Relaxed structures: GaAlN2

In GaAlN2, every Al atom was replaced by Sc, Y or In. Each began in the structure of GaAlN2, and the atoms and the lattice relaxed within its symmetry.

GaScN2 (Cm), relaxed in PBE (Quantum ESPRESSO):
{"group": "Cm", "cell": {"a": 11.078, "b": 3.334, "c": 5.788, "beta": 100.16}, "sites": [["Ga", "2a", 0.0026, 0.5, 0.5076], ["Ga", "2a", 0.257, 0.5, 0.2597], ["N", "2a", 0.0573, 0, 0.6889], ["N", "2a", 0.075, 0.5, 0.2155], ["N", "2a", 0.3116, 0.5, 0.9513], ["N", "2a", 0.3209, 0, 0.4329], ["Sc", "2a", 0.0043, 0, 0.0203], ["Sc", "2a", 0.2501, 0, 0.7502]]}

GaYN2 (Cm), relaxed in PBE (Quantum ESPRESSO):
{"group": "Cm", "cell": {"a": 11.869, "b": 3.473, "c": 5.777, "beta": 105.57}, "sites": [["Ga", "2a", 0.0024, 0.5, 0.4602], ["Ga", "2a", 0.2338, 0, 0.7702], ["N", "2a", 0.1673, 0.5, 0.6131], ["N", "2a", 0.1967, 0, 0.0789], ["N", "2a", 0.3981, 0, 0.7084], ["N", "2a", 0.4581, 0.5, 0.2903], ["Y", "2a", 0.2688, 0.5, 0.3175], ["Y", "2a", 0.4961, 0.5, 0.9348]]}

GaInN2 (Cm), relaxed in PBE (Quantum ESPRESSO):
{"group": "Cm", "cell": {"a": 11.207, "b": 3.374, "c": 5.899, "beta": 99.8}, "sites": [["Ga", "2a", 0.0009, 0.5, 0.5029], ["Ga", "2a", 0.2574, 0.5, 0.2639], ["In", "2a", 0.0065, 0, 0.0181], ["In", "2a", 0.2499, 0, 0.7494], ["N", "2a", 0.053, 0, 0.6744], ["N", "2a", 0.0788, 0.5, 0.2258], ["N", "2a", 0.3107, 0.5, 0.9646], ["N", "2a", 0.3215, 0, 0.4274]]}

GaScN2 (Cm), held on the lattice of GaAlN2, relaxed in PBE (Quantum ESPRESSO):
{"group": "Cm", "cell": {"a": 10.502, "b": 3.167, "c": 5.48, "beta": 100.12}, "sites": [["Ga", "2a", 0.0035, 0.5, 0.5202], ["Ga", "2a", 0.2587, 0.5, 0.2513], ["N", "2a", 0.0541, 0, 0.7003], ["N", "2a", 0.0785, 0.5, 0.2299], ["N", "2a", 0.3093, 0.5, 0.9384], ["N", "2a", 0.3236, 0, 0.4192], ["Sc", "2a", 0.003, 0, 0.0328], ["Sc", "2a", 0.248, 0, 0.7345]]}
